Relaxed structures: Lu2F3Cl3

In Lu2F3Cl3, every Lu atom was replaced by Sc or Y. Each began in the structure of Lu2F3Cl3, and the atoms and the lattice relaxed within its symmetry.

Sc2F3Cl3 (P-6m2), held on the lattice of Lu2F3Cl3, relaxed in PBEsol (VASP) (doubtful):
{"group": "P-6m2", "cell": {"a": 4.34, "c": 7.698}, "sites": [["Cl", "1a", 0, 0, 0], ["Cl", "2h", "1/3", "2/3", 0.3209], ["F", "1b", 0, 0, 0.5], ["F", "2i", "2/3", "1/3", 0.2023], ["Sc", "1c", "1/3", "2/3", 0], ["Sc", "1f", "2/3", "1/3", 0.5]]}
